Relaxed structures: Zr2InAl

In Zr2InAl, every Al atom was replaced by Mg, Zn or Sn. Each began in the structure of Zr2InAl, and the atoms and the lattice relaxed within its symmetry.

Zr2InAl (P4/mmm), relaxed in SG4 (VASP):
{"group": "P4/mmm", "cell": {"a": 3.051, "c": 8.618}, "sites": [["Al", "1d", 0.5, 0.5, 0.5], ["In", "1c", 0.5, 0.5, 0], ["Zr", "2g", 0, 0, 0.2678]]}

Zr2InAl (P4/mmm), relaxed in BLYP (Quantum ESPRESSO):
{"group": "P4/mmm", "cell": {"a": 3.122, "c": 8.854}, "sites": [["Al", "1d", 0.5, 0.5, 0.5], ["In", "1c", 0.5, 0.5, 0], ["Zr", "2g", 0, 0, 0.2719]]}

Zr2InAl (P4/mmm), relaxed in HSE06 (our DFT code):
{"group": "P4/mmm", "cell": {"a": 3.065, "c": 8.719}, "sites": [["Al", "1d", 0.5, 0.5, 0.5], ["In", "1c", 0.5, 0.5, 0], ["Zr", "2g", 0, 0, 0.2691]]}

Zr2InAl (P4/mmm), relaxed in LDA (CP2K):
{"group": "P4/mmm", "cell": {"a": 3.017, "c": 8.541}, "sites": [["Al", "1d", 0.5, 0.5, 0.5], ["In", "1c", 0.5, 0.5, 0], ["Zr", "2g", 0, 0, 0.2681]]}

Zr2InMg (P4/mmm), relaxed in PBEsol (our DFT code):
{"group": "P4/mmm", "cell": {"a": 3.095, "c": 8.992}, "sites": [["In", "1c", 0.5, 0.5, 0], ["Mg", "1d", 0.5, 0.5, 0.5], ["Zr", "2g", 0, 0, 0.2419]]}

Zr2InMg (P4/mmm), relaxed in SG4 (VASP):
{"group": "P4/mmm", "cell": {"a": 3.101, "c": 9.002}, "sites": [["In", "1c", 0.5, 0.5, 0], ["Mg", "1d", 0.5, 0.5, 0.5], ["Zr", "2g", 0, 0, 0.2416]]}

Zr2InMg (P4/mmm), relaxed in BLYP (Quantum ESPRESSO):
{"group": "P4/mmm", "cell": {"a": 3.181, "c": 9.123}, "sites": [["In", "1c", 0.5, 0.5, 0], ["Mg", "1d", 0.5, 0.5, 0.5], ["Zr", "2g", 0, 0, 0.2465]]}

Zr2InMg (P4/mmm), relaxed in r2SCAN+SOC (our DFT code):
{"group": "P4/mmm", "cell": {"a": 3.134, "c": 9.047}, "sites": [["In", "1c", 0.5, 0.5, 0], ["Mg", "1d", 0.5, 0.5, 0.5], ["Zr", "2g", 0, 0, 0.2423]]}

Zr2InMg (P4/mmm), relaxed in HSE06 (our DFT code):
{"group": "P4/mmm", "cell": {"a": 3.115, "c": 9.164}, "sites": [["In", "1c", 0.5, 0.5, 0], ["Mg", "1d", 0.5, 0.5, 0.5], ["Zr", "2g", 0, 0, 0.2401]]}

Zr2InMg (P4/mmm), relaxed in LDA (CP2K):
{"group": "P4/mmm", "cell": {"a": 3.067, "c": 8.949}, "sites": [["In", "1c", 0.5, 0.5, 0], ["Mg", "1d", 0.5, 0.5, 0.5], ["Zr", "2g", 0, 0, 0.2403]]}

Zr2InZn (P4/mmm), relaxed in SG4 (VASP):
{"group": "P4/mmm", "cell": {"a": 3.047, "c": 8.421}, "sites": [["In", "1c", 0.5, 0.5, 0], ["Zn", "1d", 0.5, 0.5, 0.5], ["Zr", "2g", 0, 0, 0.2735]]}

Zr2InZn (P4/mmm), relaxed in BLYP (Quantum ESPRESSO):
{"group": "P4/mmm", "cell": {"a": 3.136, "c": 8.643}, "sites": [["In", "1c", 0.5, 0.5, 0], ["Zn", "1d", 0.5, 0.5, 0.5], ["Zr", "2g", 0, 0, 0.2736]]}

Zr2InZn (P4/mmm), relaxed in HSE06 (our DFT code):
{"group": "P4/mmm", "cell": {"a": 3.076, "c": 8.509}, "sites": [["In", "1c", 0.5, 0.5, 0], ["Zn", "1d", 0.5, 0.5, 0.5], ["Zr", "2g", 0, 0, 0.2727]]}

Zr2InZn (P4/mmm), relaxed in LDA (CP2K):
{"group": "P4/mmm", "cell": {"a": 3.014, "c": 8.333}, "sites": [["In", "1c", 0.5, 0.5, 0], ["Zn", "1d", 0.5, 0.5, 0.5], ["Zr", "2g", 0, 0, 0.2743]]}

Zr2InSn (P4/mmm), relaxed in PBEsol (our DFT code):
{"group": "P4/mmm", "cell": {"a": 3.149, "c": 8.636}, "sites": [["In", "1c", 0.5, 0.5, 0], ["Sn", "1d", 0.5, 0.5, 0.5], ["Zr", "2g", 0, 0, 0.2517]]}

Zr2InSn (P4/mmm), relaxed in SG4 (VASP):
{"group": "P4/mmm", "cell": {"a": 3.151, "c": 8.641}, "sites": [["In", "1c", 0.5, 0.5, 0], ["Sn", "1d", 0.5, 0.5, 0.5], ["Zr", "2g", 0, 0, 0.2521]]}

Zr2InSn (P4/mmm), relaxed in BLYP (Quantum ESPRESSO):
{"group": "P4/mmm", "cell": {"a": 3.24, "c": 8.918}, "sites": [["In", "1c", 0.5, 0.5, 0], ["Sn", "1d", 0.5, 0.5, 0.5], ["Zr", "2g", 0, 0, 0.2503]]}

Zr2InSn (P4/mmm), relaxed in r2SCAN+SOC (our DFT code):
{"group": "P4/mmm", "cell": {"a": 3.177, "c": 8.75}, "sites": [["In", "1c", 0.5, 0.5, 0], ["Sn", "1d", 0.5, 0.5, 0.5], ["Zr", "2g", 0, 0, 0.2521]]}

Zr2InSn (P4/mmm), relaxed in HSE06 (our DFT code):
{"group": "P4/mmm", "cell": {"a": 3.173, "c": 8.73}, "sites": [["In", "1c", 0.5, 0.5, 0], ["Sn", "1d", 0.5, 0.5, 0.5], ["Zr", "2g", 0, 0, 0.2515]]}

Zr2InSn (P4/mmm), relaxed in LDA (CP2K):
{"group": "P4/mmm", "cell": {"a": 3.117, "c": 8.592}, "sites": [["In", "1c", 0.5, 0.5, 0], ["Sn", "1d", 0.5, 0.5, 0.5], ["Zr", "2g", 0, 0, 0.2509]]}

Zr2InMg (P4/mmm), held on the lattice of Zr2InAl, relaxed in r2SCAN (our DFT code):
{"group": "P4/mmm", "cell": {"a": 3.075, "c": 8.702}, "sites": [["In", "1c", 0.5, 0.5, 0], ["Mg", "1d", 0.5, 0.5, 0.5], ["Zr", "2g", 0, 0, 0.2465]]}

Zr2InMg (P4/mmm), held on the lattice of Zr2InAl, relaxed in PBEsol (our DFT code):
{"group": "P4/mmm", "cell": {"a": 3.046, "c": 8.616}, "sites": [["In", "1c", 0.5, 0.5, 0], ["Mg", "1d", 0.5, 0.5, 0.5], ["Zr", "2g", 0, 0, 0.2466]]}

Zr2InMg (P4/mmm), held on the lattice of Zr2InAl, relaxed in SG4 (VASP):
{"group": "P4/mmm", "cell": {"a": 3.051, "c": 8.618}, "sites": [["In", "1c", 0.5, 0.5, 0], ["Mg", "1d", 0.5, 0.5, 0.5], ["Zr", "2g", 0, 0, 0.2463]]}

Zr2InMg (P4/mmm), held on the lattice of Zr2InAl, relaxed in BLYP (Quantum ESPRESSO):
{"group": "P4/mmm", "cell": {"a": 3.122, "c": 8.854}, "sites": [["In", "1c", 0.5, 0.5, 0], ["Mg", "1d", 0.5, 0.5, 0.5], ["Zr", "2g", 0, 0, 0.2496]]}

Zr2InMg (P4/mmm), held on the lattice of Zr2InAl, relaxed in r2SCAN+SOC (our DFT code):
{"group": "P4/mmm", "cell": {"a": 3.074, "c": 8.699}, "sites": [["In", "1c", 0.5, 0.5, 0], ["Mg", "1d", 0.5, 0.5, 0.5], ["Zr", "2g", 0, 0, 0.2464]]}

Zr2InMg (P4/mmm), held on the lattice of Zr2InAl, relaxed in HSE06 (our DFT code):
{"group": "P4/mmm", "cell": {"a": 3.065, "c": 8.719}, "sites": [["In", "1c", 0.5, 0.5, 0], ["Mg", "1d", 0.5, 0.5, 0.5], ["Zr", "2g", 0, 0, 0.2466]]}

Zr2InMg (P4/mmm), held on the lattice of Zr2InAl, relaxed in LDA (CP2K):
{"group": "P4/mmm", "cell": {"a": 3.018, "c": 8.541}, "sites": [["In", "1c", 0.5, 0.5, 0], ["Mg", "1d", 0.5, 0.5, 0.5], ["Zr", "2g", 0, 0, 0.2457]]}
